Relaxed structures: WIr

Biaxial strain was applied to WIr in the (100) plane. Positive strain is tensile. The atoms and the rest of the lattice relaxed, so that the only stress is the imposed one.

WIr (Pmma), relaxed in MS1 (VASP):
{"group": "Pmma", "cell": {"a": 4.434, "b": 2.75, "c": 4.798}, "sites": [["Ir", "2f", 0.25, 0.5, 0.324], ["W", "2e", 0.25, 0, 0.8271]]}

WIr (Pmma), relaxed in SCAN (VASP):
{"group": "Pmma", "cell": {"a": 4.416, "b": 2.739, "c": 4.783}, "sites": [["Ir", "2f", 0.25, 0.5, 0.3238], ["W", "2e", 0.25, 0, 0.8278]]}

WIr (Pmma), -1.5% biaxial strain in the (100) plane, relaxed in r2SCAN (our DFT code):
{"group": "Pmma", "cell": {"a": 4.498, "b": 2.725, "c": 4.754}, "sites": [["Ir", "2f", 0.25, 0.5, 0.3236], ["W", "2e", 0.25, 0, 0.8263]]}

WIr (Pmma), -1.5% biaxial strain in the (100) plane, relaxed in PBEsol (our DFT code):
{"group": "Pmma", "cell": {"a": 4.482, "b": 2.715, "c": 4.735}, "sites": [["Ir", "2f", 0.25, 0.5, 0.3241], ["W", "2e", 0.25, 0, 0.8265]]}

WIr (Pmma), -1.5% biaxial strain in the (100) plane, relaxed in MS1 (VASP):
{"group": "Pmma", "cell": {"a": 4.474, "b": 2.709, "c": 4.726}, "sites": [["Ir", "2f", 0.25, 0.5, 0.3247], ["W", "2e", 0.25, 0, 0.8264]]}

WIr (Pmma), -1.5% biaxial strain in the (100) plane, relaxed in SCAN (VASP):
{"group": "Pmma", "cell": {"a": 4.459, "b": 2.698, "c": 4.712}, "sites": [["Ir", "2f", 0.25, 0.5, 0.3244], ["W", "2e", 0.25, 0, 0.8264]]}

WIr (Pmma), -1.5% biaxial strain in the (100) plane, relaxed in HSE06 (our DFT code):
{"group": "Pmma", "cell": {"a": 4.487, "b": 2.716, "c": 4.733}, "sites": [["Ir", "2f", 0.25, 0.5, 0.3226], ["W", "2e", 0.25, 0, 0.8258]]}

WIr (Pmma), -0.75% biaxial strain in the (100) plane, relaxed in r2SCAN (our DFT code):
{"group": "Pmma", "cell": {"a": 4.478, "b": 2.745, "c": 4.79}, "sites": [["Ir", "2f", 0.25, 0.5, 0.3232], ["W", "2e", 0.25, 0, 0.8267]]}

WIr (Pmma), -0.75% biaxial strain in the (100) plane, relaxed in PBEsol (our DFT code):
{"group": "Pmma", "cell": {"a": 4.462, "b": 2.736, "c": 4.771}, "sites": [["Ir", "2f", 0.25, 0.5, 0.3238], ["W", "2e", 0.25, 0, 0.8268]]}

WIr (Pmma), -0.75% biaxial strain in the (100) plane, relaxed in MS1 (VASP):
{"group": "Pmma", "cell": {"a": 4.454, "b": 2.73, "c": 4.762}, "sites": [["Ir", "2f", 0.25, 0.5, 0.3244], ["W", "2e", 0.25, 0, 0.8267]]}

WIr (Pmma), -0.75% biaxial strain in the (100) plane, relaxed in SCAN (VASP):
{"group": "Pmma", "cell": {"a": 4.437, "b": 2.718, "c": 4.747}, "sites": [["Ir", "2f", 0.25, 0.5, 0.3242], ["W", "2e", 0.25, 0, 0.827]]}

WIr (Pmma), -0.75% biaxial strain in the (100) plane, relaxed in HSE06 (our DFT code):
{"group": "Pmma", "cell": {"a": 4.465, "b": 2.737, "c": 4.769}, "sites": [["Ir", "2f", 0.25, 0.5, 0.3225], ["W", "2e", 0.25, 0, 0.8264]]}

WIr (Pmma), +0.75% biaxial strain in the (100) plane, relaxed in r2SCAN (our DFT code):
{"group": "Pmma", "cell": {"a": 4.436, "b": 2.787, "c": 4.863}, "sites": [["Ir", "2f", 0.25, 0.5, 0.3222], ["W", "2e", 0.25, 0, 0.8278]]}

WIr (Pmma), +0.75% biaxial strain in the (100) plane, relaxed in PBEsol (our DFT code):
{"group": "Pmma", "cell": {"a": 4.421, "b": 2.777, "c": 4.843}, "sites": [["Ir", "2f", 0.25, 0.5, 0.3229], ["W", "2e", 0.25, 0, 0.8277]]}

WIr (Pmma), +0.75% biaxial strain in the (100) plane, relaxed in MS1 (VASP):
{"group": "Pmma", "cell": {"a": 4.414, "b": 2.771, "c": 4.834}, "sites": [["Ir", "2f", 0.25, 0.5, 0.3236], ["W", "2e", 0.25, 0, 0.8276]]}

WIr (Pmma), +0.75% biaxial strain in the (100) plane, relaxed in SCAN (VASP):
{"group": "Pmma", "cell": {"a": 4.396, "b": 2.759, "c": 4.819}, "sites": [["Ir", "2f", 0.25, 0.5, 0.3234], ["W", "2e", 0.25, 0, 0.8284]]}

WIr (Pmma), +0.75% biaxial strain in the (100) plane, relaxed in HSE06 (our DFT code):
{"group": "Pmma", "cell": {"a": 4.42, "b": 2.778, "c": 4.841}, "sites": [["Ir", "2f", 0.25, 0.5, 0.3219], ["W", "2e", 0.25, 0, 0.8276]]}

WIr (Pmma), +1.5% biaxial strain in the (100) plane, relaxed in r2SCAN (our DFT code):
{"group": "Pmma", "cell": {"a": 4.414, "b": 2.808, "c": 4.899}, "sites": [["Ir", "2f", 0.25, 0.5, 0.3218], ["W", "2e", 0.25, 0, 0.8285]]}

WIr (Pmma), +1.5% biaxial strain in the (100) plane, relaxed in PBEsol (our DFT code):
{"group": "Pmma", "cell": {"a": 4.4, "b": 2.798, "c": 4.879}, "sites": [["Ir", "2f", 0.25, 0.5, 0.3225], ["W", "2e", 0.25, 0, 0.8283]]}

WIr (Pmma), +1.5% biaxial strain in the (100) plane, relaxed in optB88-vdW (VASP):
{"group": "Pmma", "cell": {"a": 4.446, "b": 2.83, "c": 4.942}, "sites": [["Ir", "2f", 0.25, 0.5, 0.3218], ["W", "2e", 0.25, 0, 0.8288]]}

WIr (Pmma), +1.5% biaxial strain in the (100) plane, relaxed in MS1 (VASP):
{"group": "Pmma", "cell": {"a": 4.393, "b": 2.792, "c": 4.87}, "sites": [["Ir", "2f", 0.25, 0.5, 0.3232], ["W", "2e", 0.25, 0, 0.8281]]}

WIr (Pmma), +1.5% biaxial strain in the (100) plane, relaxed in SCAN (VASP):
{"group": "Pmma", "cell": {"a": 4.375, "b": 2.78, "c": 4.855}, "sites": [["Ir", "2f", 0.25, 0.5, 0.323], ["W", "2e", 0.25, 0, 0.8289]]}

WIr (Pmma), +1.5% biaxial strain in the (100) plane, relaxed in HSE06 (our DFT code):
{"group": "Pmma", "cell": {"a": 4.397, "b": 2.799, "c": 4.877}, "sites": [["Ir", "2f", 0.25, 0.5, 0.3214], ["W", "2e", 0.25, 0, 0.8281]]}

WIr (Pmma), +1.5% biaxial strain in the (100) plane, other dimensions held, relaxed in r2SCAN (our DFT code):
{"group": "Pmma", "cell": {"a": 4.457, "b": 2.808, "c": 4.899}, "sites": [["Ir", "2f", 0.25, 0.5, 0.3215], ["W", "2e", 0.25, 0, 0.828]]}

WIr (Pmma), +1.5% biaxial strain in the (100) plane, other dimensions held, relaxed in PBEsol (our DFT code):
{"group": "Pmma", "cell": {"a": 4.442, "b": 2.798, "c": 4.879}, "sites": [["Ir", "2f", 0.25, 0.5, 0.3223], ["W", "2e", 0.25, 0, 0.8279]]}

WIr (Pmma), +1.5% biaxial strain in the (100) plane, other dimensions held, relaxed in MS1 (VASP):
{"group": "Pmma", "cell": {"a": 4.434, "b": 2.792, "c": 4.87}, "sites": [["Ir", "2f", 0.25, 0.5, 0.323], ["W", "2e", 0.25, 0, 0.8277]]}

WIr (Pmma), +1.5% biaxial strain in the (100) plane, other dimensions held, relaxed in SCAN (VASP):
{"group": "Pmma", "cell": {"a": 4.416, "b": 2.78, "c": 4.855}, "sites": [["Ir", "2f", 0.25, 0.5, 0.3226], ["W", "2e", 0.25, 0, 0.8283]]}

WIr (Pmma), +1.5% biaxial strain in the (100) plane, other dimensions held, relaxed in HSE06 (our DFT code):
{"group": "Pmma", "cell": {"a": 4.443, "b": 2.799, "c": 4.877}, "sites": [["Ir", "2f", 0.25, 0.5, 0.3213], ["W", "2e", 0.25, 0, 0.8278]]}
